Relaxed structures: ScInAlN3

One point defect at a time was put into ScInAlN3: Al vacancy (site 1 of 2); Sc-on-Al antisite (site 2 of 2); Sc-on-In antisite (site 1 of 2). The perfect cell has 36 atoms. Its lattice was held, and the atoms relaxed.

ScInAlN3 (P3m1), relaxed in PBEsol (Quantum ESPRESSO):
{"group": "P3m1", "cell": {"a": 3.386, "c": 16.063}, "sites": [["Al", "1a", 0, 0, 0.8368], ["Al", "1b", "1/3", "2/3", 0.9836], ["In", "1a", 0, 0, 0.1512], ["In", "1b", "1/3", "2/3", 0.3342], ["N", "1a", 0, 0, 0.0139], ["N", "1a", 0, 0, 0.3827], ["N", "1a", 0, 0, 0.7205], ["N", "1b", "1/3", "2/3", 0.1992], ["N", "1b", "1/3", "2/3", 0.5541], ["N", "1b", "1/3", "2/3", 0.8662], ["Sc", "1a", 0, 0, 0.5136], ["Sc", "1b", "1/3", "2/3", 0.6841]]}

A neutral Al vacancy (site 1 of 2) in ScInAlN3 (P3m1), 36-atom cell, spin-polarized, relaxed in PBEsol (Quantum ESPRESSO):
{"group": "P31m", "cell": {"a": 5.864, "c": 16.063}, "sites": [["Al", "2b", "1/3", "2/3", 0.1645], ["Al", "3c", 0, 0.6625, 0.0151], ["In", "1a", 0, 0, 0.8528], ["In", "2b", "1/3", "2/3", 0.8449], ["In", "3c", 0, 0.6734, 0.6646], ["N", "1a", 0, 0, 0.3219], ["N", "1a", 0, 0, 0.6093], ["N", "1a", 0, 0, 0.9887], ["N", "2b", "1/3", "2/3", 0.2807], ["N", "2b", "1/3", "2/3", 0.6203], ["N", "2b", "1/3", "2/3", 0.9788], ["N", "3c", 0, 0.5805, 0.1265], ["N", "3c", 0, 0.655, 0.4483], ["N", "3c", 0, 0.6721, 0.7983], ["Sc", "1a", 0, 0, 0.4736], ["Sc", "2b", "1/3", "2/3", 0.4896], ["Sc", "3c", 0, 0.658, 0.3183]]}

A neutral Sc-on-Al antisite (site 2 of 2) in ScInAlN3 (P3m1), 36-atom cell, relaxed in PBEsol (Quantum ESPRESSO):
{"group": "P31m", "cell": {"a": 5.864, "c": 16.063}, "sites": [["Al", "2b", "1/3", "2/3", 0.0167], ["Al", "3c", 0, 0.3366, 0.1644], ["In", "1a", 0, 0, 0.6694], ["In", "2b", "1/3", "2/3", 0.6635], ["In", "3c", 0, 0.3411, 0.8482], ["N", "1a", 0, 0, 0.1366], ["N", "1a", 0, 0, 0.4449], ["N", "1a", 0, 0, 0.8062], ["N", "2b", "1/3", "2/3", 0.1349], ["N", "2b", "1/3", "2/3", 0.4471], ["N", "2b", "1/3", "2/3", 0.7978], ["N", "3c", 0, 0.3292, 0.6174], ["N", "3c", 0, 0.335, 0.2805], ["N", "3c", 0, 0.362, 0.9847], ["Sc", "1a", 0, 0, 0.0093], ["Sc", "1a", 0, 0, 0.3147], ["Sc", "2b", "1/3", "2/3", 0.3171], ["Sc", "3c", 0, 0.3316, 0.4865]]}

A neutral Sc-on-In antisite (site 1 of 2) in ScInAlN3 (P3m1), 36-atom cell, relaxed in PBEsol (Quantum ESPRESSO):
{"group": "P31m", "cell": {"a": 5.864, "c": 16.063}, "sites": [["Al", "1a", 0, 0, 0.016], ["Al", "2b", "1/3", "2/3", 0.0159], ["Al", "3c", 0, 0.3334, 0.1632], ["In", "2b", "1/3", "2/3", 0.6648], ["In", "3c", 0, 0.3317, 0.848], ["N", "1a", 0, 0, 0.1336], ["N", "1a", 0, 0, 0.4466], ["N", "1a", 0, 0, 0.798], ["N", "2b", "1/3", "2/3", 0.1336], ["N", "2b", "1/3", "2/3", 0.4469], ["N", "2b", "1/3", "2/3", 0.8002], ["N", "3c", 0, 0.3239, 0.6185], ["N", "3c", 0, 0.3333, 0.9856], ["N", "3c", 0, 0.3334, 0.2797], ["Sc", "1a", 0, 0, 0.3164], ["Sc", "1a", 0, 0, 0.6659], ["Sc", "2b", "1/3", "2/3", 0.3166], ["Sc", "3c", 0, 0.3329, 0.4876]]}
